NbW3SSe7 (Cm)

NbW3SSe7 was modelled from TaW3SSe7 (Cm; itself made from WSe2 by substitution) by replacing Ta by Nb.

Method
r2SCAN+D3(BJ): meta-GGA DFT (VASP), gave the structure
rev-vdW-DF2: plane-wave DFT (Quantum ESPRESSO), relaxed for itself

Computing times, on virtual CPUs of a shared Intel Xeon server
Method | k-points | One run
r2SCAN+D3(BJ) (VASP) | 9×6×9 | not given
r2SCAN+D3(BJ) (GPAW) | 9×6×9 | 44 min on 8 CPUs
rev-vdW-DF2 (Quantum ESPRESSO) | 9×6×9 | not given
TASK (VASP) | 9×6×9 | not given
One run is the wall time to compute the 12-atom cell from scratch, at fixed geometry with those k-points, plus any analysis of its bands, orbitals and charges, which differs between methods.

The formation energy's elemental references include the S8 molecule. The density of states is a broadened average over interpolated bands, and can be 20% or more from the value at the Fermi level itself.

Properties
Property | r2SCAN+D3(BJ) | rev-vdW-DF2
Formation energy (eV/atom) | −0.739 | −0.672
Volume per atom (Å³) | 20.52 | 20.59
Density of states within 0.4 eV of E_F (states/eV per atom) | 0.25 | 0.30

It has no band gap in r2SCAN+D3(BJ), and the states at the Fermi level are mainly W d, Nb d and Se p.

Structure
The crystal is monoclinic (Cm). Its primitive cell in POSCAR format:
NbW3SSe7
1.0
0 3.3219 0
-1.181 0 5.6291
13.2062 -1.6609 -0.1804
S Se Nb W
1 7 1 3
Direct
0.8154 0.4809 0.6308
0.9387 0.6051 0.8773
0.6921 0.0302 0.3842
0.5588 0.8958 0.1175
0.4372 0.1027 0.8744
0.1892 0.5203 0.3784
0.3092 0.9745 0.6185
0.0617 0.3926 0.1234
0.1255 0.8033 0.251
0.8734 0.2096 0.7467
0.6254 0.283 0.2509
0.3734 0.7019 0.7468